GaAl2Cl9 (P-3m1)

GaAl2Cl9 was built from GaAl2F9 (P3; itself made from AlF3 by substitution) by replacing F by Cl.

Method
We optimised the atoms and lattice with plane-wave PBE in VASP, keeping the symmetry. For comparison we relaxed it with the machine-learned potential PET-MAD-S 1.6.

Computing times, on virtual CPUs of a shared server
Method | k-points | One run
PBE (VASP) | 5×5×4 | 3.8 min on 1 CPU
PET-MAD-S 1.6 | n/a | 1 s on 1 CPU
One run is the wall time to compute the 12-atom cell from scratch, at fixed geometry with those k-points, plus any analysis of its bands, orbitals and charges, which differs between methods.

A machine-learned potential finds that this structure, once disturbed, distorts and gains at least 125 meV per atom. The density of states is a broadened average over interpolated bands, and can be 20% or more from the value at the Fermi level itself. The orbitals' densities at the program's own Fermi level add up to more than the PBE density of states. Two such values in three are over 10% too low, and some by half.

Structure
The crystal is trigonal (P-3m1). Its primitive cell in POSCAR format:
GaAl2Cl9
1.0
6.6852 0 0
-3.3426 5.7896 0
0 0 8.1903
Cl Al Ga
9 2 1
Direct
0.9961 0.4981 0.4969
0.5019 0.0039 0.4969
0.5019 0.4981 0.4969
0.1647 0.3295 0.8364
0.1647 0.8353 0.8364
0.6705 0.8353 0.8364
0.8333 0.1667 0.1667
0.3333 0.1667 0.1667
0.8333 0.6667 0.1667
0 0 0.0031
0.6667 0.3333 0.3302
0.3333 0.6667 0.6667

Stability
At 0 K, PET-MAD-S 1.6 finds it unstable, with imaginary vibration at the zone centre (down to 88i cm⁻¹).

Properties
Property | Method and value
Formation energy (eV/atom) | PBE gives −1.078, PET-MAD-S 1.6 gives −1.299
Volume per atom (Å³) | PBE gives 26.42, PET-MAD-S 1.6 gives 25.57
Density of states within 0.4 eV of E_F (states/eV per atom) | PBE gives 0.08

It has no band gap in PBE, and the states at the Fermi level are mainly Cl p and Ga s.